Computed properties of Hg4ZnSSe4 (R3m)

This crystal was derived from Cd4ZnSSe4 (R3m; itself made from CdSe by substitution) by replacing Cd by Hg.

How was it computed?
We optimised the atoms and lattice with plane-wave r2SCAN in our DFT code, keeping the symmetry. We then ran the hybrid HSE06 (VASP) on the result. For comparison we relaxed it with PBEsol (our DFT code).

Computing times, on virtual CPUs of a shared AMD EPYC server
Method | k-points | One run
r2SCAN (our DFT code) | 6×6×6 | 1.8 min on 1 CPU
PBEsol (our DFT code) | 6×6×6 | 72 s on 1 CPU
SCAN (VASP) | 6×6×6 | not given
SCAN+rVV10 (VASP) | 6×6×6 | not given
PBE0 (VASP) | 4×4×4 | not given
HSE06 (VASP) | 4×4×4 | not given
One run is the wall time to compute the 10-atom cell from scratch, at fixed geometry with those k-points, plus any analysis of its bands, orbitals and charges, which differs between methods.

Spin-orbit coupling is left out of the properties listed below, though the crystal holds Hg. The formation energy's elemental references include the S8 molecule.

Where are the atoms?
The crystal is trigonal (R3m). Its primitive cell in extended XYZ format, in Å:
10
Lattice="2.1268 3.6837 0 -2.1268 3.6837 0 0 -2.4558 17.4995" pbc="T T T"
S 0 0 2.732
Zn 0 4.912 6.925
Se 0 2.456 16.675
Se 0 0 13.018
Se 0 4.912 9.372
Se 0 2.456 6.244
Hg 0 0 0.187
Hg 0 2.456 14.028
Hg 0 0 10.372
Hg 0 2.456 3.569

What does the calculation predict?
Property | Method and value
Band gap (eV) | r2SCAN gives 0.00, HSE06 gives 0.15, PBEsol gives 0.00
Formation energy (eV/atom) | r2SCAN gives −0.346, PBEsol gives −0.278
Volume per atom (Å³) | r2SCAN gives 27.42, PBEsol gives 26.79
Highest TO phonon at Γ (cm⁻¹) | r2SCAN gives 258, PBEsol gives 258

It has no band gap in r2SCAN. PBE0 typically makes a semiconductor's gap 0.5 eV too wide. The hybrid PBE0 in the program VASP disagrees on the band gap, giving 0.71 eV. The force field Stillinger-Weber disagrees on the highest TO phonon at Γ, giving 340 cm⁻¹.

What is known of its stability?
At 0 K, r2SCAN finds no imaginary vibration at the zone centre.